Relaxed structures: TaW2Mo2C5

The Mo and W atoms of TaW2Mo2C5 were arranged in different patterns on the sites that they share. All patterns used one cell of 20 atoms with 8 of these sites, and the atoms and the lattice relaxed.

TaW2Mo2C5 (P3m1), P3m1 order with 7% unlike pairs, relaxed in r2SCAN:
{"group": "P3m1", "cell": {"a": 2.934, "c": 14.199}, "sites": [["C", "1c", "2/3", "1/3", 0.1023], ["C", "1c", "2/3", "1/3", 0.3003], ["C", "1c", "2/3", "1/3", 0.498], ["C", "1c", "2/3", "1/3", 0.6939], ["C", "1c", "2/3", "1/3", 0.9053], ["Mo", "1a", 0, 0, 0.4], ["Mo", "1a", 0, 0, 0.5982], ["Ta", "1a", 0, 0, 0.7995], ["W", "1a", 0, 0, 0.0015], ["W", "1a", 0, 0, 0.2011]]}

TaW2Mo2C5 (P3m1), P3m1 order with 7% unlike pairs, relaxed in PBEsol:
{"group": "P3m1", "cell": {"a": 2.916, "c": 14.15}, "sites": [["C", "1c", "2/3", "1/3", 0.1023], ["C", "1c", "2/3", "1/3", 0.3007], ["C", "1c", "2/3", "1/3", 0.4981], ["C", "1c", "2/3", "1/3", 0.6937], ["C", "1c", "2/3", "1/3", 0.9051], ["Mo", "1a", 0, 0, 0.4001], ["Mo", "1a", 0, 0, 0.598], ["Ta", "1a", 0, 0, 0.7993], ["W", "1a", 0, 0, 0.0015], ["W", "1a", 0, 0, 0.2013]]}

TaW2Mo2C5 (P3m1), P3m1 order with 20% unlike pairs, relaxed in r2SCAN:
{"group": "P3m1", "cell": {"a": 2.934, "c": 14.198}, "sites": [["C", "1c", "2/3", "1/3", 0.0951], ["C", "1c", "2/3", "1/3", 0.3065], ["C", "1c", "2/3", "1/3", 0.5028], ["C", "1c", "2/3", "1/3", 0.7005], ["C", "1c", "2/3", "1/3", 0.8985], ["Mo", "1a", 0, 0, 0.4022], ["Mo", "1a", 0, 0, 0.8], ["Ta", "1a", 0, 0, 0.201], ["W", "1a", 0, 0, 0.6012], ["W", "1a", 0, 0, 0.9989]]}

TaW2Mo2C5 (P3m1), P3m1 order with 17% unlike pairs, relaxed in r2SCAN:
{"group": "P3m1", "cell": {"a": 2.934, "c": 28.396}, "sites": [["C", "1c", "2/3", "1/3", 0.0505], ["C", "1c", "2/3", "1/3", 0.1496], ["C", "1c", "2/3", "1/3", 0.2487], ["C", "1c", "2/3", "1/3", 0.3468], ["C", "1c", "2/3", "1/3", 0.4525], ["C", "1c", "2/3", "1/3", 0.5508], ["C", "1c", "2/3", "1/3", 0.6498], ["C", "1c", "2/3", "1/3", 0.7487], ["C", "1c", "2/3", "1/3", 0.8468], ["C", "1c", "2/3", "1/3", 0.9524], ["Mo", "1a", 0, 0, 0.0003], ["Mo", "1a", 0, 0, 0.299], ["Mo", "1a", 0, 0, 0.6], ["Mo", "1a", 0, 0, 0.7989], ["Ta", "1a", 0, 0, 0.3996], ["Ta", "1a", 0, 0, 0.8996], ["W", "1a", 0, 0, 0.0997], ["W", "1a", 0, 0, 0.1995], ["W", "1a", 0, 0, 0.5006], ["W", "1a", 0, 0, 0.6995]]}

TaW2Mo2C5 (P3m1), P3m1 order with 17% unlike pairs, relaxed in PBEsol:
{"group": "P3m1", "cell": {"a": 2.916, "c": 28.299}, "sites": [["C", "1c", "2/3", "1/3", 0.0503], ["C", "1c", "2/3", "1/3", 0.1496], ["C", "1c", "2/3", "1/3", 0.2489], ["C", "1c", "2/3", "1/3", 0.3468], ["C", "1c", "2/3", "1/3", 0.4525], ["C", "1c", "2/3", "1/3", 0.5509], ["C", "1c", "2/3", "1/3", 0.6497], ["C", "1c", "2/3", "1/3", 0.7488], ["C", "1c", "2/3", "1/3", 0.8468], ["C", "1c", "2/3", "1/3", 0.9524], ["Mo", "1a", 0, 0, 0.0003], ["Mo", "1a", 0, 0, 0.2989], ["Mo", "1a", 0, 0, 0.6001], ["Mo", "1a", 0, 0, 0.7989], ["Ta", "1a", 0, 0, 0.3996], ["Ta", "1a", 0, 0, 0.8996], ["W", "1a", 0, 0, 0.0997], ["W", "1a", 0, 0, 0.1995], ["W", "1a", 0, 0, 0.5007], ["W", "1a", 0, 0, 0.6995]]}

TaW2Mo2C5 (P-6m2), relaxed in r2SCAN:
{"group": "P-6m2", "cell": {"a": 2.934, "c": 28.394}, "sites": [["C", "2i", "2/3", "1/3", 0.0528], ["C", "2i", "2/3", "1/3", 0.1508], ["C", "2i", "2/3", "1/3", 0.2496], ["C", "2i", "2/3", "1/3", 0.3486], ["C", "2i", "2/3", "1/3", 0.4471], ["Mo", "2g", 0, 0, 0.1007], ["Mo", "2g", 0, 0, 0.1998], ["Ta", "1a", 0, 0, 0], ["Ta", "1b", 0, 0, 0.5], ["W", "2g", 0, 0, 0.2992], ["W", "2g", 0, 0, 0.3991]]}

TaW2Mo2C5 (P-6m2), relaxed in PBEsol:
{"group": "P-6m2", "cell": {"a": 2.916, "c": 28.297}, "sites": [["C", "2i", "2/3", "1/3", 0.0528], ["C", "2i", "2/3", "1/3", 0.1506], ["C", "2i", "2/3", "1/3", 0.2493], ["C", "2i", "2/3", "1/3", 0.3486], ["C", "2i", "2/3", "1/3", 0.4471], ["Mo", "2g", 0, 0, 0.1007], ["Mo", "2g", 0, 0, 0.1997], ["Ta", "1a", 0, 0, 0], ["Ta", "1b", 0, 0, 0.5], ["W", "2g", 0, 0, 0.2991], ["W", "2g", 0, 0, 0.399]]}
